Relaxed structures: CoAgCu2

In CoAgCu2, a fraction x of the Co atoms was replaced by Ni. Every composition used one cell of 16 atoms with 4 of these sites, and the atoms and the lattice relaxed.

Co3NiAg4Cu8 (P3m1), spin-polarized, relaxed in PBEsol:
{"group": "P3m1", "cell": {"a": 5.241, "c": 8.468}, "sites": [["Ag", "1b", "1/3", "2/3", 0.5005], ["Ag", "3d", 0.3333, 0.1666, 0.4986], ["Co", "3d", 0.0014, 0.5007, 0.2334], ["Cu", "1b", "1/3", "2/3", 0.0007], ["Cu", "1c", "2/3", "1/3", 0.7661], ["Cu", "3d", 0.1665, 0.3329, 0.766], ["Cu", "3d", 0.3332, 0.1666, 0.0018], ["Ni", "1a", 0, 0, 0.2334]]}

CoNiAg2Cu4 (Pm), spin-polarized, relaxed in r2SCAN:
{"group": "Pm", "cell": {"a": 4.572, "b": 2.637, "c": 8.572, "beta": 90.02}, "sites": [["Ag", "1a", 0.4997, 0, 0.5035], ["Ag", "1b", 0.9992, 0.5, 0.497], ["Co", "1b", 0.3401, 0.5, 0.233], ["Cu", "1a", 0.1644, 0, 0.7672], ["Cu", "1a", 0.4992, 0, 0.9988], ["Cu", "1b", 0.6669, 0.5, 0.7674], ["Cu", "1b", 0.9994, 0.5, 0.0015], ["Ni", "1a", 0.8311, 0, 0.2316]]}

CoNiAg2Cu4 (Pm), spin-polarized, relaxed in PBEsol:
{"group": "Pm", "cell": {"a": 4.56, "b": 2.612, "c": 8.451, "beta": 90.01}, "sites": [["Ag", "1a", 0.5006, 0, 0.4993], ["Ag", "1b", 0.0003, 0.5, 0.4981], ["Co", "1b", 0.3317, 0.5, 0.2334], ["Cu", "1a", 0.1682, 0, 0.7661], ["Cu", "1a", 0.5004, 0, 0.0015], ["Cu", "1b", 0.6686, 0.5, 0.7659], ["Cu", "1b", 0.9997, 0.5, 0.0021], ["Ni", "1a", 0.8305, 0, 0.2335]]}

CoNi3Ag4Cu8 (P3m1), spin-polarized, relaxed in PBEsol:
{"group": "P3m1", "cell": {"a": 5.246, "c": 8.439}, "sites": [["Ag", "1a", 0, 0, 0.497], ["Ag", "3d", 0.0001, 0.5001, 0.4986], ["Co", "1c", "2/3", "1/3", 0.2333], ["Cu", "1a", 0, 0, 0.0027], ["Cu", "1b", "1/3", "2/3", 0.7659], ["Cu", "3d", 0.0005, 0.5002, 0.002], ["Cu", "3d", 0.3329, 0.1664, 0.7661], ["Ni", "3d", 0.1673, 0.3346, 0.2337]]}

NiAgCu2 (P3m1), relaxed in r2SCAN:
{"group": "P3m1", "cell": {"a": 2.633, "c": 8.491}, "sites": [["Ag", "1a", 0, 0, 0.503], ["Cu", "1a", 0, 0, 0.9969], ["Cu", "1c", "2/3", "1/3", 0.2328], ["Ni", "1b", "1/3", "2/3", 0.7674]]}

NiAgCu2 (P3m1), relaxed in PBEsol:
{"group": "P3m1", "cell": {"a": 2.62, "c": 8.433}, "sites": [["Ag", "1a", 0, 0, 0.4972], ["Cu", "1a", 0, 0, 0.003], ["Cu", "1c", "2/3", "1/3", 0.766], ["Ni", "1b", "1/3", "2/3", 0.2338]]}
